Relaxed structures: SrCaTi2O6

In SrCaTi2O6, every Sr atom was replaced by Ba or Pb. Each began in the structure of SrCaTi2O6, and the atoms and the lattice relaxed within its symmetry.

SrCaTi2O6 (I-42m), relaxed in LDA (VASP):
{"group": "I-42m", "cell": {"a": 5.357, "c": 7.757}, "sites": [["Ca", "2b", 0, 0, 0.5], ["O", "4c", 0, 0.5, 0], ["O", "8i", 0.2002, 0.2002, 0.7391], ["Sr", "2a", 0, 0, 0], ["Ti", "4d", 0, 0.5, 0.25]]}

BaCaTi2O6 (I-42m), held on the lattice of SrCaTi2O6, relaxed in LDA (VASP):
{"group": "I-42m", "cell": {"a": 5.357, "c": 7.757}, "sites": [["Ba", "2a", 0, 0, 0], ["Ca", "2b", 0, 0, 0.5], ["O", "4c", 0, 0.5, 0], ["O", "8i", 0.21, 0.21, 0.7303], ["Ti", "4d", 0, 0.5, 0.25]]}
